Computed properties of SnTiO3 (I4/m)

This crystal was built from PbTiO3 (I4/m) by replacing Pb by Sn.

We optimised the atoms and lattice with plane-wave r2SCAN in VASP, keeping the symmetry. We then ran the hybrid HSEsol (VASP) on the result. For comparison we relaxed it with PBEsol (GPAW).

Computing times, on virtual CPUs of a shared Intel Xeon server
Method | k-points | One run
r2SCAN (VASP) | 5×5×5 | not given
r2SCAN (GPAW) | 5×5×5 | 37 min on 8 CPUs
PBEsol (GPAW) | 5×5×5 | 9.1 min on 8 CPUs
TPSS (VASP) | 5×5×5 | not given
HSEsol (VASP) | 3×3×3 | not given
One run is the wall time to compute the 20-atom cell from scratch, at fixed geometry with those k-points, plus any analysis of its bands, orbitals and charges, which differs between methods.

data_SnTiO3
_symmetry_space_group_name_H-M 'I4/m'
_symmetry_Int_Tables_number 87
_cell_length_a 12.387
_cell_length_b 12.387
_cell_length_c 3.75
_cell_angle_alpha 90
_cell_angle_beta 90
_cell_angle_gamma 90
loop_
_atom_site_label
_atom_site_fract_x
_atom_site_fract_y
_atom_site_fract_z
O1 0.105 0.4771 0
O2 0.0537 0.2434 0
O3 0.2903 0.1688 0
Ti1 0.357 0.0368 0
Sn1 0.3614 0.3239 0

Ti has 6 O at 1.80 to 2.30 Å; Sn has 5 O at 2.11 to 2.66 Å.

Band gap (eV): r2SCAN gives 1.51, HSEsol gives 2.21, PBEsol gives 1.07
Formation energy (eV/atom): r2SCAN gives −2.543, PBEsol gives −2.366
Volume per atom (Å³): r2SCAN gives 14.39, PBEsol gives 14.08
Harmonic-mean electron mass (m_e): r2SCAN gives 1.080, PBEsol gives 0.886
Harmonic-mean hole mass (m_e): r2SCAN gives 0.78, PBEsol gives 0.74

In r2SCAN the gap is direct; the valence edge is mainly O p and Sn s; the conduction edge is mainly Ti d.

A sample of this composition has been made, with a cell that fits R-3 (Diehl, 2020).

At 0 K, the machine-learned potential MACE-MPA-0 finds a vibration that is very soft or unstable.